Computed properties of TaTi3SiC2 (Cmcm)

This crystal was modelled from Zr4SiC2 (Cmcm) by replacing 25% of the Zr by Hf in an ordered pattern, then replacing Zr by Ti, then replacing Hf by Ta.

Our DFT code relaxed the cell in r2SCAN, with our DFT code's soft PAW datasets, plane waves to 500 eV, Gaussian smearing of 0.1 eV. A copy was also relaxed with the hybrid HSE06 (our DFT code), PBEsol (our DFT code) and the machine-learned potential PET-MAD-S 1.6.

Computing times, on virtual CPUs of a shared AMD EPYC server
Method | k-points | One run
r2SCAN (our DFT code) | 11×11×3 | 98 s on 1 CPU
r2SCAN (GPAW) | 11×11×3 | not given
PBEsol (our DFT code) | 11×11×3 | 65 s on 1 CPU
r2SCAN+SOC (our DFT code) | 11×11×3 | 2.1 min on 4 CPUs
HSE06 (our DFT code) | 10×10×3 | 73 s on 8 CPUs
PET-MAD-S 1.6 | n/a | under 1 s on 1 CPU
One run is the wall time to compute the 14-atom cell from scratch, at fixed geometry with those k-points, plus any analysis of its bands, orbitals and charges, which differs between methods.

The formation energy's elemental references include diamond-cubic C. HSE06 tends to make a metal's bands too wide and its moments too large, so a GGA is often nearer to measurement. The density of states is a broadened average over interpolated bands, and can be 20% or more from the value at the Fermi level itself.

Orthorhombic, Cmcm (No. 63), with a = 3.207 Å, b = 10.256 Å, c = 10.933 Å
C 8f (0, 0.6354, 0.0606)
Si 4c (0, 0.1133, 3/4)
Ti 4a (0, 0, 0), 8f (0, 0.2638, 0.1055)
Ta 4c (0, 0.5775, 1/4)

Property | r2SCAN | HSE06 | PBEsol | PET-MAD-S 1.6
Formation energy (eV/atom) | −0.891 | −0.903 | −0.844 | −0.901
Volume per atom (Å³) | 12.84 | 12.68 | 12.59 | 12.81
Bulk modulus (GPa) | n/a | n/a | 211 | 189
Density of states within 0.4 eV of E_F (states/eV per atom) | 0.39 | 0.29 | 0.40 | n/a
Shear modulus (GPa) | n/a | n/a | 122 | 116
Debye temperature from elasticity (K) | n/a | n/a | 590 | 576
Highest phonon at Γ (cm⁻¹) | n/a | n/a | 677 | 683

It has no band gap in r2SCAN, and the states at the Fermi level are mainly Ti d. It has none in HSE06 either.

At 0 K, PBEsol finds no imaginary vibration at the zone centre.